Computed properties of Mn2MoN (R3m)

This crystal was derived from Mn2IrN (P-6m2) by replacing Ir by Mo, then relaxing it anew from a structure of space group R3m.

Method
Structure relaxed by PBEsol in our DFT code. Also run on that structure: the hybrid HSE06 (our DFT code). Relaxed separately: the machine-learned potential PET-OMat-S.

Computing times, on virtual CPUs of a shared Intel Xeon server
Method | k-points | One run
PBEsol (our DFT code) | 16×16×16 | 2.1 min on 2 CPUs
r2SCAN (Quantum ESPRESSO) | 16×16×16 | not given
HSE06 (our DFT code) | 13×13×13 | 1.8 min on 16 CPUs
PET-OMat-S | n/a | under 1 s on 1 CPU
PBEsol+DMFT (w2dynamics) | 18×18×18 | not given
One run is the wall time to compute the 4-atom cell from scratch, at fixed geometry with those k-points, plus any analysis of its bands, orbitals and charges, which differs between methods. DMFT's k-points and times are for primitive cells, which can have fewer atoms, and one run covers its bands and all the iterations of its loop.

The formation energy's elemental references include antiferromagnetic fcc Mn. The Fermi velocity is from interpolated bands, which at times puts it 10 to 20% too low. HSE06 tends to make a metal's bands too wide and its moments too large, so a GGA is often nearer to measurement. The density of states is a broadened average over interpolated bands, and can be 20% or more from the value at the Fermi level itself. Bulk Mn2MoN (R3m) was computed with parallel spins. At its relaxed geometry under PBEsol, one antiparallel start ends within 15 meV per magnetic atom, so the true order is left open.

Structure
The crystal is trigonal (R3m). Its primitive cell in extended XYZ format, in Å:
4
Lattice="-2.6487 0 0 1.3243 -2.2938 0 1.3243 0.7646 6.8471" pbc="T T T"
N 1.324 -0.765 5.573
Mn 0 -1.529 6.822
Mn 0 -1.529 4.384
Mo -1.324 -0.765 2.191

Properties
Property | Method and value
Formation energy (eV/atom) | PBEsol gives −0.203, PET-OMat-S gives −0.133
Spin moment per atom (μB) | PBEsol gives 0.33, HSE06 gives 1.27
Volume per atom (Å³) | PBEsol gives 10.40, PET-OMat-S gives 10.71
Bulk modulus (GPa) | PET-OMat-S gives 217
Density of states at E_F (states/eV per atom) | PBEsol gives 1.03, HSE06 gives 0.41
Mean Fermi velocity (10⁵ m/s) | PBEsol gives 2.6

It has no band gap in PBEsol, and the states at the Fermi level are mainly Mn d. It has none in HSE06 either. Dynamical mean-field theory (PBEsol+DMFT in w2dynamics; U = 6.8 eV and J = 0.76 eV on Mn d; U = 3.7 eV and J = 0.53 eV on Mo d; a static U of 6 eV on N p) describes the paramagnet at 600 K. Such results depend on U and J, and some true Mott insulators stay metals. The paramagnet is a metal whose quasiparticles are damped, so its mass enhancement is rough. It has a mass enhancement of 2.1 and unscreened d moments of up to 1.2 μB.

Stability
At 0 K, PET-OMat-S finds no imaginary vibration in a supercell of 64 atoms. In PBEsol another structure, of space group P-6m2, lies 40 meV/atom lower.